Relaxed structures: Sn3N4

A uniaxial stress strained Sn3N4 along [0001]. Positive strain is tensile. The atoms and the rest of the lattice relaxed, so that the only stress is the imposed one.

Sn3N4 (P63/m), -2% uniaxial strain along [0001], relaxed in PBEsol (VASP):
{"group": "P6_3/m", "cell": {"a": 8.88, "c": 3.366}, "sites": [["N", "2d", "1/3", "2/3", 0.75], ["N", "6h", 0.0096, 0.329, 0.25], ["Sn", "6h", 0.1556, 0.4095, 0.75]]}

Sn3N4 (P63/m), -1% uniaxial strain along [0001], relaxed in PBEsol (VASP):
{"group": "P6_3/m", "cell": {"a": 8.856, "c": 3.401}, "sites": [["N", "2d", "1/3", "2/3", 0.75], ["N", "6h", 0.0107, 0.329, 0.25], ["Sn", "6h", 0.1551, 0.4089, 0.75]]}

Sn3N4 (P63/m), +1% uniaxial strain along [0001], relaxed in PBEsol (VASP):
{"group": "P6_3/m", "cell": {"a": 8.807, "c": 3.469}, "sites": [["N", "2d", "1/3", "2/3", 0.75], ["N", "6h", 0.0132, 0.3289, 0.25], ["Sn", "6h", 0.1544, 0.4075, 0.75]]}

Sn3N4 (P63/m), +2% uniaxial strain along [0001], relaxed in PBEsol (VASP):
{"group": "P6_3/m", "cell": {"a": 8.781, "c": 3.504}, "sites": [["N", "2d", "1/3", "2/3", 0.75], ["N", "6h", 0.0147, 0.3289, 0.25], ["Sn", "6h", 0.1541, 0.4067, 0.75]]}

Sn3N4 (P63/m), +2% uniaxial strain along [0001], other dimensions held, relaxed in PBEsol (VASP):
{"group": "P6_3/m", "cell": {"a": 8.831, "c": 3.504}, "sites": [["N", "2d", "1/3", "2/3", 0.75], ["N", "6h", 0.0166, 0.3295, 0.25], ["Sn", "6h", 0.1566, 0.4066, 0.75]]}
